Relaxed structures: Mg2V2O7

In Mg2V2O7, every V atom was replaced by Sb or Ta. Each began in the structure of Mg2V2O7, and the atoms and the lattice relaxed within its symmetry.

Mg2V2O7 (C2/m), relaxed in PBEsol (VASP):
{"group": "C2/m", "cell": {"a": 6.319, "b": 8.647, "c": 4.953, "beta": 102.06}, "sites": [["Mg", "4g", 0, 0.3154, 0], ["O", "2c", 0, 0, 0.5], ["O", "4i", 0.0792, 0.5, 0.2777], ["O", "8j", 0.2293, 0.1653, 0.2051], ["V", "4i", 0.2475, 0, 0.3946]]}

Mg2V2O7 (C2/m), relaxed in HSE06 (VASP):
{"group": "C2/m", "cell": {"a": 6.379, "b": 8.615, "c": 4.935, "beta": 102.65}, "sites": [["Mg", "4g", 0, 0.3157, 0], ["O", "2c", 0, 0, 0.5], ["O", "4i", 0.0825, 0.5, 0.2793], ["O", "8j", 0.2289, 0.1636, 0.206], ["V", "4i", 0.2435, 0, 0.3959]]}

Mg2V2O7 (C2/m), relaxed in optB88-vdW (SIESTA):
{"group": "C2/m", "cell": {"a": 6.472, "b": 8.687, "c": 4.972, "beta": 102.55}, "sites": [["Mg", "4g", 0, 0.3137, 0], ["O", "2c", 0, 0, 0.5], ["O", "4i", 0.0821, 0.5, 0.2762], ["O", "8j", 0.2325, 0.1658, 0.2089], ["V", "4i", 0.2441, 0, 0.3984]]}

Mg2Sb2O7 (C2/m), relaxed in PBEsol (VASP):
{"group": "C2/m", "cell": {"a": 6.441, "b": 9.163, "c": 5.206, "beta": 99.8}, "sites": [["Mg", "4g", 0, 0.3024, 0], ["O", "2c", 0, 0, 0.5], ["O", "4i", 0.0669, 0.5, 0.2718], ["O", "8j", 0.2356, 0.1782, 0.1942], ["Sb", "4i", 0.239, 0.5, 0.6222]]}

Mg2Sb2O7 (C2/m), relaxed in HSE06 (VASP):
{"group": "C2/m", "cell": {"a": 6.383, "b": 9.204, "c": 5.22, "beta": 99.55}, "sites": [["Mg", "4g", 0, 0.3007, 0], ["O", "2c", 0, 0, 0.5], ["O", "4i", 0.0687, 0.5, 0.2775], ["O", "8j", 0.234, 0.1749, 0.1926], ["Sb", "4i", 0.2391, 0.5, 0.6233]]}

Mg2Sb2O7 (C2/m), relaxed in optB88-vdW (SIESTA):
{"group": "C2/m", "cell": {"a": 6.66, "b": 9.095, "c": 5.225, "beta": 100.58}, "sites": [["Mg", "4g", 0, 0.3041, 0], ["O", "2c", 0, 0, 0.5], ["O", "4i", 0.0644, 0.5, 0.2626], ["O", "8j", 0.2403, 0.1842, 0.2012], ["Sb", "4i", 0.2412, 0.5, 0.6167]]}

Mg2Ta2O7 (C2/m), relaxed in PBEsol (VASP):
{"group": "C2/m", "cell": {"a": 6.534, "b": 8.774, "c": 5.297, "beta": 101.04}, "sites": [["Mg", "4g", 0, 0.3134, 0], ["O", "2c", 0, 0, 0.5], ["O", "4i", 0.0606, 0.5, 0.2728], ["O", "8j", 0.2216, 0.1763, 0.1968], ["Ta", "4i", 0.2431, 0.5, 0.6113]]}

Mg2Ta2O7 (C2/m), relaxed in optB88-vdW (SIESTA):
{"group": "C2/m", "cell": {"a": 6.631, "b": 8.777, "c": 5.309, "beta": 101.18}, "sites": [["Mg", "4g", 0, 0.3124, 0], ["O", "2c", 0, 0, 0.5], ["O", "4i", 0.0605, 0.5, 0.2716], ["O", "8j", 0.2253, 0.1776, 0.2023], ["Ta", "4i", 0.2442, 0.5, 0.6065]]}

Mg2Ta2O7 (C2/m), held on the lattice of Mg2V2O7, relaxed in PBEsol (VASP):
{"group": "C2/m", "cell": {"a": 6.319, "b": 8.647, "c": 4.953, "beta": 102.06}, "sites": [["Mg", "4g", 0, 0.3113, 0], ["O", "2c", 0, 0, 0.5], ["O", "4i", 0.0609, 0.5, 0.2565], ["O", "8j", 0.2307, 0.1854, 0.2071], ["Ta", "4i", 0.2412, 0.5, 0.6125]]}

Mg2Ta2O7 (C2/m), held on the lattice of Mg2V2O7, relaxed in r2SCAN (VASP):
{"group": "C2/m", "cell": {"a": 6.333, "b": 8.622, "c": 4.95, "beta": 102.19}, "sites": [["Mg", "4g", 0, 0.3118, 0], ["O", "2c", 0, 0, 0.5], ["O", "4i", 0.0603, 0.5, 0.2569], ["O", "8j", 0.2299, 0.1855, 0.2066], ["Ta", "4i", 0.2422, 0.5, 0.6123]]}

Mg2Ta2O7 (C2/m), held on the lattice of Mg2V2O7, relaxed in HSE06 (VASP):
{"group": "C2/m", "cell": {"a": 6.389, "b": 8.61, "c": 4.934, "beta": 102.72}, "sites": [["Mg", "4g", 0, 0.3121, 0], ["O", "2c", 0, 0, 0.5], ["O", "4i", 0.0566, 0.5, 0.2587], ["O", "8j", 0.228, 0.1841, 0.2056], ["Ta", "4i", 0.2439, 0.5, 0.611]]}

Mg2Ta2O7 (C2/m), held on the lattice of Mg2V2O7, relaxed in optB88-vdW (SIESTA):
{"group": "C2/m", "cell": {"a": 6.474, "b": 8.685, "c": 4.972, "beta": 102.56}, "sites": [["Mg", "4g", 0, 0.3098, 0], ["O", "2c", 0, 0, 0.5], ["O", "4i", 0.0578, 0.5, 0.2573], ["O", "8j", 0.2333, 0.1853, 0.2108], ["Ta", "4i", 0.2435, 0.5, 0.6074]]}
